Crystal record: HfTaNbVO8 (Cmm2)

HfTaNbVO8 was built from HfNb2TiO8 (Cmm2; itself made from TiO2 by substitution) by replacing 50% of the Nb by Ta in an ordered pattern, then replacing Ti by V.

Method
Structure relaxed by PBE in the program VASP. Relaxed separately: the machine-learned potential PET-OMat-S.

Computing times, on virtual CPUs of a shared server
Method | k-points | One run
PBE (VASP) | 7×7×6 | 4.5 min on 6 CPUs
PET-OMat-S | n/a | under 1 s on 1 CPU
One run is the wall time to compute the 12-atom cell from scratch, at fixed geometry with those k-points, plus any analysis of its bands, orbitals and charges, which differs between methods.

PBE often misses the gap of magnetic compounds like this one. The spins were started parallel, and another order may lie lower.

Structure
data_HfTaNbVO8
_symmetry_space_group_name_H-M 'Cmm2'
_symmetry_Int_Tables_number 35
_cell_length_a 6.781
_cell_length_b 6.797
_cell_length_c 6.227
_cell_angle_alpha 90
_cell_angle_beta 90
_cell_angle_gamma 90
loop_
_atom_site_label
_atom_site_fract_x
_atom_site_fract_y
_atom_site_fract_z
O1 0 0.3026 0.7583
O2 0.2033 0 0.9885
O3 0 0.3052 0.2394
O4 0.1924 0 0.5094
V1 0 0 0.2459
Ta1 0 0.5 0.01
Nb1 0 0 0.7526
Hf1 0 0.5 0.5005

Hf has 6 O at 2.09 to 2.10 Å; Ta has 6 O at 1.95 to 2.06 Å; Nb has 6 O at 2.00 to 2.06 Å.

Stability
At 0 K, PET-OMat-S finds a vibration that is very soft or unstable.

Properties
Property | PBE | PET-OMat-S
Formation energy (eV/atom) | −2.816 | n/a
Spin moment per atom (μB) | 0.25 | n/a
Volume per atom (Å³) | 11.96 | 12.22
Bulk modulus (GPa) | n/a | 196

It has no band gap in PBE.